Relaxed structures: Nb14WZn

One point defect at a time was put into Nb14WZn: Nb vacancy (site 2 of 5); Nb vacancy (site 4 of 5); H interstitial. The perfect cell has 32 atoms. Its lattice was held, and the atoms relaxed.

A neutral Nb vacancy (site 2 of 5) in Nb14WZn (P4/mmm), 32-atom cell, relaxed in r2SCAN:
{"group": "I4/mmm", "cell": {"a": 9.275, "c": 13.145}, "sites": [["Nb", "2b", 0, 0, 0.5], ["Nb", "4c", 0, 0.5, 0], ["Nb", "8f", 0.25, 0.25, 0.25], ["Nb", "8h", 0.2479, 0.2479, 0.5], ["Nb", "16n", 0, 0.2396, 0.1231], ["Nb", "16n", 0, 0.2612, 0.3736], ["W", "4d", 0, 0.5, 0.25], ["Zn", "4e", 0, 0, 0.2619]]}

A neutral Nb vacancy (site 2 of 5) in Nb14WZn (P4/mmm), 32-atom cell, relaxed in PBEsol:
{"group": "I4/mmm", "cell": {"a": 9.192, "c": 13.03}, "sites": [["Nb", "2b", 0, 0, 0.5], ["Nb", "4c", 0, 0.5, 0], ["Nb", "8f", 0.25, 0.25, 0.25], ["Nb", "8h", 0.2484, 0.2484, 0.5], ["Nb", "16n", 0, 0.2399, 0.1232], ["Nb", "16n", 0, 0.261, 0.3741], ["W", "4d", 0, 0.5, 0.25], ["Zn", "4e", 0, 0, 0.2619]]}

A neutral Nb vacancy (site 4 of 5) in Nb14WZn (P4/mmm), 32-atom cell, relaxed in r2SCAN:
{"group": "Fmmm", "cell": {"a": 13.117, "b": 13.117, "c": 13.145}, "sites": [["Nb", "4b", 0, 0, 0.5], ["Nb", "8e", 0.25, 0.25, 0], ["Nb", "8f", 0.25, 0.25, 0.25], ["Nb", "8g", 0.2493, 0, 0.5], ["Nb", "8h", 0, 0.246, 0.5], ["Nb", "8i", 0, 0, 0.253], ["Nb", "32p", 0.1231, 0.1184, 0.1219], ["Nb", "32p", 0.1289, 0.1243, 0.373], ["W", "8d", 0.25, 0, 0.25], ["Zn", "8c", 0, 0.25, 0.25]]}

A neutral Nb vacancy (site 4 of 5) in Nb14WZn (P4/mmm), 32-atom cell, relaxed in PBEsol:
{"group": "Fmmm", "cell": {"a": 13.0, "b": 13.0, "c": 13.03}, "sites": [["Nb", "4b", 0, 0, 0.5], ["Nb", "8e", 0.25, 0.25, 0], ["Nb", "8f", 0.25, 0.25, 0.25], ["Nb", "8g", 0.2496, 0, 0.5], ["Nb", "8h", 0, 0.2471, 0.5], ["Nb", "8i", 0, 0, 0.2524], ["Nb", "32p", 0.1233, 0.1191, 0.1222], ["Nb", "32p", 0.1285, 0.1243, 0.3734], ["W", "8d", 0.25, 0, 0.25], ["Zn", "8c", 0, 0.25, 0.25]]}

A neutral H interstitial in Nb14WZn (P4/mmm), 32-atom cell, relaxed in r2SCAN:
33
Lattice="-6.5585 6.5585 0 -6.5585 -6.5585 0 6.5585 0 6.5723" pbc="T T T"
Nb -9.846 -3.208 0.032
Nb -3.287 -0.042 0.025
Nb -4.955 -4.929 1.633
Nb -4.955 -1.612 1.649
Nb -1.62 -1.612 1.649
Nb -8.179 1.63 1.633
Nb -4.958 1.621 1.649
Nb -1.617 1.621 1.649
Nb -8.172 -1.583 1.656
Nb -4.961 4.975 1.656
Zn -3.287 -3.267 3.278
Nb -9.846 0.007 3.269
W -6.554 0.009 3.273
Nb -3.287 0.005 3.284
W -0.02 0.009 3.273
Nb -6.549 3.293 3.274
Zn -3.287 3.298 3.265
Nb -0.026 3.293 3.274
Nb -1.568 -4.936 4.875
Nb -4.957 -1.599 4.923
Nb -1.618 -1.598 4.923
Nb 1.611 -1.608 4.926
Nb -4.946 1.628 4.905
Nb -1.629 1.628 4.905
Nb 1.552 1.623 4.875
Nb -1.627 4.951 4.926
H 3.271 1.669 5.721
Nb -0.005 -6.545 6.562
Nb 0.002 -3.267 6.562
Nb 3.271 -3.275 6.569
Nb -3.287 0.025 6.565
Nb -0.012 0.013 6.562
Nb -0.018 3.292 6.562

A neutral H interstitial in Nb14WZn (P4/mmm), 32-atom cell, relaxed in PBEsol:
33
Lattice="-6.5 6.5 0 -6.5 -6.5 0 6.5 0 6.5151" pbc="T T T"
Nb -9.758 -3.177 0.031
Nb -3.258 -0.046 0.026
Nb -4.909 -4.882 1.619
Nb -8.102 -1.569 1.638
Nb -4.91 -1.603 1.635
Nb -1.606 -1.603 1.635
Nb -8.107 1.618 1.619
Nb -4.91 1.608 1.628
Nb -1.606 1.608 1.628
Nb -4.915 4.931 1.638
Nb -3.258 -6.489 3.245
W -6.495 0.009 3.243
W -0.021 0.009 3.243
Nb -6.485 3.265 3.244
Zn -3.258 3.27 3.234
Nb -0.031 3.265 3.244
Zn -3.258 -3.241 3.254
Nb -3.258 0.004 3.253
Nb -1.552 -4.889 4.835
Nb 1.536 1.611 4.835
Nb -4.911 -1.586 4.882
Nb -1.605 -1.586 4.882
Nb 1.598 -1.594 4.884
Nb -4.898 1.615 4.864
Nb -1.618 1.615 4.864
Nb -1.614 4.906 4.884
H 3.242 1.649 5.677
Nb -0.006 -6.487 6.504
Nb 0 -3.237 6.504
Nb 3.242 -3.247 6.512
Nb -3.258 0.026 6.509
Nb -0.011 0.013 6.504
Nb -0.016 3.263 6.504
